Relaxed structures: Ag5PS4Cl2

In Ag5PS4Cl2, every Ag atom was replaced by Li, K or In. Each began in the structure of Ag5PS4Cl2, and the atoms and the lattice relaxed within its symmetry.

Ag5PS4Cl2 (Amm2), relaxed in r2SCAN (VASP):
{"group": "Amm2", "cell": {"a": 7.408, "b": 11.211, "c": 6.205}, "sites": [["Ag", "2b", 0.5, 0, 0.5892], ["Ag", "8f", 0.2193, 0.1947, 0.1347], ["Cl", "4e", 0.5, 0.1695, 0.8856], ["P", "2a", 0, 0, 0.5347], ["S", "4c", 0.2278, 0, 0.3431], ["S", "4d", 0, 0.146, 0.737]]}

Ag5PS4Cl2 (Amm2), relaxed in LAK (VASP):
{"group": "Amm2", "cell": {"a": 7.581, "b": 11.331, "c": 6.455}, "sites": [["Ag", "2b", 0.5, 0, 0.5962], ["Ag", "8f", 0.223, 0.1919, 0.1301], ["Cl", "4e", 0.5, 0.1718, 0.8848], ["P", "2a", 0, 0, 0.5389], ["S", "4c", 0.2227, 0, 0.3542], ["S", "4d", 0, 0.1453, 0.7301]]}

Li5PS4Cl2 (Amm2), relaxed in PBE (VASP):
{"group": "Amm2", "cell": {"a": 7.208, "b": 10.46, "c": 6.002}, "sites": [["Cl", "4e", 0.5, 0.1767, 0.8577], ["Li", "2b", 0.5, 0, 0.623], ["Li", "8f", 0.2455, 0.1925, 0.1088], ["P", "2a", 0, 0, 0.5632], ["S", "4c", 0.2332, 0, 0.3636], ["S", "4d", 0, 0.1604, 0.7649]]}

Li5PS4Cl2 (Amm2), relaxed in LAK (VASP):
{"group": "Amm2", "cell": {"a": 7.183, "b": 10.439, "c": 5.949}, "sites": [["Cl", "4e", 0.5, 0.1749, 0.8592], ["Li", "2b", 0.5, 0, 0.6176], ["Li", "8f", 0.2461, 0.1927, 0.109], ["P", "2a", 0, 0, 0.5643], ["S", "4c", 0.232, 0, 0.3629], ["S", "4d", 0, 0.1592, 0.7659]]}

K5PS4Cl2 (Amm2), relaxed in r2SCAN (VASP):
{"group": "Amm2", "cell": {"a": 9.323, "b": 10.567, "c": 7.476}, "sites": [["Cl", "4e", 0.5, 0.2342, 0.1722], ["K", "2b", 0.5, 0, 0.4287], ["K", "8f", 0.238, 0.1957, 0.9198], ["P", "2a", 0, 0, 0.3921], ["S", "4c", 0.1792, 0, 0.552], ["S", "4d", 0, 0.1552, 0.2288]]}

K5PS4Cl2 (Amm2), relaxed in LAK (VASP):
{"group": "Amm2", "cell": {"a": 9.292, "b": 10.517, "c": 7.407}, "sites": [["Cl", "4e", 0.5, 0.2336, 0.1717], ["K", "2b", 0.5, 0, 0.4295], ["K", "8f", 0.2387, 0.1932, 0.9185], ["P", "2a", 0, 0, 0.3932], ["S", "4c", 0.1801, 0, 0.5548], ["S", "4d", 0, 0.1558, 0.2283]]}

In5PS4Cl2 (Amm2), unstable to distortion according to a learned potential, relaxed in PBE (VASP):
{"group": "Amm2", "cell": {"a": 9.516, "b": 9.452, "c": 8.019}, "sites": [["Cl", "4e", 0.5, 0.2119, 0.2026], ["In", "2b", 0.5, 0, 0.4657], ["In", "8f", 0.2382, 0.1891, 0.9293], ["P", "2a", 0, 0, 0.3616], ["S", "4c", 0.1799, 0, 0.5083], ["S", "4d", 0, 0.1818, 0.2199]]}

In5PS4Cl2 (Amm2), unstable to distortion according to a learned potential, relaxed in LAK (VASP):
{"group": "Amm2", "cell": {"a": 9.685, "b": 9.689, "c": 8.066}, "sites": [["Cl", "4e", 0.5, 0.1956, 0.2142], ["In", "2b", 0.5, 0, 0.4771], ["In", "8f", 0.2369, 0.1936, 0.9226], ["P", "2a", 0, 0, 0.36], ["S", "4c", 0.1746, 0, 0.505], ["S", "4d", 0, 0.1762, 0.2201]]}

K5PS4Cl2 (Amm2), held on the lattice of Ag5PS4Cl2, relaxed in r2SCAN (VASP):
{"group": "Amm2", "cell": {"a": 7.408, "b": 11.211, "c": 6.206}, "sites": [["Cl", "4e", 0.5, 0.2445, 0.8358], ["K", "2b", 0.5, 0, 0.7355], ["K", "8f", 0.2241, 0.1767, 0.089], ["P", "2a", 0, 0, 0.5513], ["S", "4c", 0.2343, 0, 0.3972], ["S", "4d", 0, 0.1406, 0.7426]]}

K5PS4Cl2 (Amm2), held on the lattice of Ag5PS4Cl2, relaxed in PBE (VASP):
{"group": "Amm2", "cell": {"a": 7.447, "b": 11.234, "c": 6.353}, "sites": [["Cl", "4e", 0.5, 0.243, 0.8359], ["K", "2b", 0.5, 0, 0.7214], ["K", "8f", 0.2255, 0.1752, 0.0891], ["P", "2a", 0, 0, 0.5565], ["S", "4c", 0.2312, 0, 0.3983], ["S", "4d", 0, 0.1417, 0.7455]]}

K5PS4Cl2 (Amm2), held on the lattice of Ag5PS4Cl2, relaxed in LAK (VASP):
{"group": "Amm2", "cell": {"a": 7.586, "b": 11.316, "c": 6.457}, "sites": [["Cl", "4e", 0.5, 0.2391, 0.8345], ["K", "2b", 0.5, 0, 0.7038], ["K", "8f", 0.2269, 0.1773, 0.0904], ["P", "2a", 0, 0, 0.5629], ["S", "4c", 0.2219, 0, 0.399], ["S", "4d", 0, 0.1403, 0.7491]]}
